Tetragonal Mg2Ni5B2Ge from first principles

The starting structure is that of Mg2Ir5B2Ge (P4/mbm), with Ir replaced by Ni.

VASP relaxed the atoms and the lattice in PBE, with PBE PAW potentials (B, Mg, Ni_pv, Ge_d), a 520 eV cutoff, Gaussian smearing of 0.1 eV and 3×3×9 k-points along the computed cell's own vectors. The spins are collinear and spin–orbit coupling is left out, so no moment has an orbital part. An atom's moment is the part within a sphere round it, so the atoms' moments needn't add up to the cell's.

Computing times, on virtual CPUs of a shared Intel Xeon server
Method | k-points | Work | Runs | Total CPU time
PBE (VASP) | 3×3×9 | 1 cell of 20 atoms, relaxed | 5 | 2.1 h
A total includes any relaxation, mostly from another method's geometry, and further runs for band edges, spin states, other properties or references, whose cells and meshes can differ.

The PBE formation energy is against the pure elements, each relaxed by the same method, and has no fitted corrections. In a test on known compounds, such values lay typically 0.05 eV per atom from measured enthalpies, and over 0.18 in one case of ten. It doesn't show whether the crystal is stable against other compounds.

The crystal is tetragonal, P4/mbm (No. 127), with a = 8.711 Å, c = 2.943 Å. These and the sites are of the conventional cell, and the computed one has 20 atoms.

Element | Site | Position | Spin moment in PBE (μB)
B | 4g | 0.3800, 0.1200, 0 | 0.00
Mg | 4g | 0.1765, 0.3235, 0 | 0.00
Ni | 2c | 0, 1/2, 1/2 | 0.00
Ni | 8j | 0.2218, 0.0683, 1/2 | 0.00
Ge | 2a | 0, 0, 0 | 0.00

Property | Method and value
Net spin moment of the 20-atom cell | PBE gives 0.00 μB
Formation energy | PBE gives −0.346 eV/atom
Volume | PBE gives 11.17 Å³ per atom

In PBE the state given has no atom with a moment of 0.1 μB or more, and no gap or one of under 0.1 eV. Its spins started with sizes of 1.5 μB on Ni. The crystal was first relaxed from a start with parallel spins, and two other patterns of signs were then tried at that geometry. Both ended with much the same moments as the first. An order that wasn't tried may lie lower. The relaxation kept the symmetry of the atoms and their starting spins. Any distortions of under 0.02 Å were then averaged out.